Crystal record: B7N4P3 (Imm2)

The starting structure is that of BN (F-43m), with 3/7 of the N replaced by P in one ordered arrangement.

Our DFT code relaxed the cell in r2SCAN, with our DFT code's soft PAW datasets, plane waves to 500 eV, Gaussian smearing of 0.02 eV. A copy was also relaxed with PBEsol (our DFT code) and the machine-learned potential SevenNet-l3i5+D3(BJ).

Computing times, on virtual CPUs of a shared Intel Xeon server
Method | k-points | One run
r2SCAN (our DFT code) | 9×9×9 | 3 min on 1 CPU
r2SCAN (VASP) | 9×9×9 | not given
PBEsol (our DFT code) | 9×9×9 | 2.1 min on 1 CPU
mBJ (VASP) | 9×9×9 | not given
TASK (VASP) | 9×9×9 | not given
r2SCAN+D3(BJ) (our DFT code) | 9×9×9 | 1.7 min on 1 CPU
HSE06 (VASP) | 4×4×4 | not given
SevenNet-l3i5+D3(BJ) | n/a | 2.2 s on 1 CPU
One run is the wall time to compute the 14-atom cell from scratch, at fixed geometry with those k-points, plus any analysis of its bands, orbitals and charges, which differs between methods. Semilocal runs correct the energies, forces and stresses of HSE06 (VASP) for a coarse k-mesh, and a single run's time leaves them out.

The formation energy's elemental references include orthorhombic P. The hardness isn't simulated, but is estimated as 0.151 times the shear modulus, by Teter's empirical rule. In tests on known covalent crystals, that was typically within 20% of the measured hardness, and at times 50% off. It leaves out the hardening of real samples by alloying, dopants and other defects.

The crystal is orthorhombic (Imm2). Its primitive cell in fractional coordinates:
a, b, c = 2.852, 2.852, 14.261 Å; α, β, γ = 95.74°, 84.26°, 90°
B 0.0147 0.9853 0.9705
B 0.5755 0.4245 0.849
B 0.1359 0.8641 0.7282
B 0.6966 0.3034 0.6068
B 0.2819 0.7181 0.4363
B 0.8672 0.1328 0.2657
B 0.4283 0.5717 0.1435
N 0.5455 0.9545 0.909
N 0.1057 0.3943 0.7886
N 0.6659 0.8341 0.6682
N 0.3977 0.1023 0.2046
P 0.2399 0.2601 0.5203
P 0.8239 0.6761 0.3522
P 0.9715 0.5285 0.057

At 0 K, PBEsol finds no imaginary vibration at the zone centre.

Property | r2SCAN | PBEsol | SevenNet-l3i5+D3(BJ)
Formation energy (eV/atom) | −0.459 | −0.492 | −0.624
Bulk modulus (GPa) | n/a | 252 | 255
Vickers hardness estimate (GPa) | n/a | 34.4 | 25.3
Shear modulus (GPa) | n/a | 228 | 167